Relaxed structures: AgCuCl2

In AgCuCl2, every Ag atom was replaced by Na or K. Each began in the structure of AgCuCl2, and the atoms and the lattice relaxed within its symmetry.

KCuCl2 (P4/mmm), unstable to distortion according to a learned potential, relaxed in PBE (Quantum ESPRESSO):
{"group": "P4/mmm", "cell": {"a": 4.11, "c": 5.755}, "sites": [["Cl", "1b", 0, 0, 0.5], ["Cl", "1c", 0.5, 0.5, 0], ["Cu", "1d", 0.5, 0.5, 0.5], ["K", "1a", 0, 0, 0]]}

KCuCl2 (P4/mmm), held on the lattice of AgCuCl2, relaxed in PBE (Quantum ESPRESSO):
{"group": "P4/mmm", "cell": {"a": 3.825, "c": 5.398}, "sites": [["Cl", "1b", 0, 0, 0.5], ["Cl", "1c", 0.5, 0.5, 0], ["Cu", "1d", 0.5, 0.5, 0.5], ["K", "1a", 0, 0, 0]]}
